Computed properties of ZrTiGaC (P-3m1)

This crystal was derived from ZrTiAlC (P-3m1; itself made from Ti2AlC by substitution) by replacing Al by Ga.

Structure relaxed by PBEsol in the program VASP. Relaxed separately: the machine-learned potential PET-MAD-S 1.6.

Computing times, on virtual CPUs of a shared server
Method | k-points | One run
PBEsol (VASP) | 14×14×3 | 4.7 min on 1 CPU
PET-MAD-S 1.6 | n/a | under 1 s on 1 CPU
One run is the wall time to compute the 8-atom cell from scratch, at fixed geometry with those k-points, plus any analysis of its bands, orbitals and charges, which differs between methods.

The density of states is a broadened average over interpolated bands, and can be 20% or more from the value at the Fermi level itself. The formation energy's elemental references include diamond-cubic C.

data_ZrTiGaC
_symmetry_space_group_name_H-M 'P-3m1'
_symmetry_Int_Tables_number 164
_cell_length_a 3.183
_cell_length_b 3.183
_cell_length_c 13.713
_cell_angle_alpha 90
_cell_angle_beta 90
_cell_angle_gamma 120
loop_
_atom_site_label
_atom_site_fract_x
_atom_site_fract_y
_atom_site_fract_z
C1 0 0 0
C2 0 0 0.5
Ga1 0.3333 0.6667 0.2631
Ti1 0.6667 0.3333 0.4198
Zr1 0.6667 0.3333 0.0939

Method | Formation energy (eV/atom) | Volume per atom (Å³) | Bulk modulus (GPa) | Density of states at E_F (states/eV per atom)
PBEsol | −0.770 | 15.04 | n/a | 0.36
PET-MAD-S 1.6 | −0.827 | 15.31 | 134 | n/a

It has no band gap in PBEsol, and the states at the Fermi level are mainly Ti d and Zr d.

At 0 K, PET-MAD-S 1.6 finds it unstable, with imaginary vibration in a supercell of 32 atoms (down to 28i cm⁻¹).